Computed properties of Zr5Ni4Al (P4/m)

The starting structure is Materials Project mp-1256151.

How was it computed?
r2SCAN: meta-GGA DFT (VASP), gave the structure
PBEsol: plane-wave DFT (GPAW), relaxed for itself
MACE-MPA-0: machine-learned potential, relaxed for itself
optPBE-vdW: plane-wave DFT (VASP), at the r2SCAN geometry

Computing times, on virtual CPUs of a shared Intel Xeon server
Method | k-points | One run
r2SCAN (VASP) | 5×5×10 | not given
r2SCAN (GPAW) | 5×5×10 | 4.3 min on 8 CPUs
PBEsol (GPAW) | 5×5×10 | 2.6 min on 8 CPUs
optPBE-vdW (VASP) | 5×5×10 | not given
MACE-MPA-0 | n/a | under 1 s on 1 CPU
One run is the wall time to compute the 10-atom cell from scratch, at fixed geometry with those k-points, plus any analysis of its bands, orbitals and charges, which differs between methods.

The properties listed below are for a state with no moment on Ni. optPBE-vdW is a nonlocal van der Waals functional whose exchange was fitted to molecular dimers. The density of states is a broadened average over interpolated bands, and can be 20% or more from the value at the Fermi level itself. The k-mesh alone can make changes of about 3% in the density of states, so its trend here is hardly resolved.

Where are the atoms?
{"space_group": "P4/m (No. 83)", "abc_angstrom": [7.169, 7.169, 3.306], "angles": [90, 90, 90], "sites": [["Al", "1c", 0.5, 0.5, 0], ["Ni", "4j", 0.3678, 0.1222, 0], ["Zr", "1a", 0, 0, 0], ["Zr", "4k", 0.1878, 0.3526, 0.5]]}

What does the calculation predict?
Property | Method and value
Formation energy (eV/atom) | r2SCAN gives −0.480, PBEsol gives −0.490, MACE-MPA-0 gives −0.448
Volume per atom (Å³) | r2SCAN gives 16.99, PBEsol gives 16.56, MACE-MPA-0 gives 17.20
Bulk modulus (GPa) | MACE-MPA-0 gives 118
Density of states at E_F (states/eV per atom) | r2SCAN gives 0.62, PBEsol gives 0.70, optPBE-vdW gives 0.71

It has no band gap in r2SCAN, and the states at the Fermi level are mainly Zr d and Ni d.

What is known of its stability?
At 0 K, MACE-MPA-0 finds it unstable, with imaginary vibration in a supercell of 40 atoms (down to 70i cm⁻¹).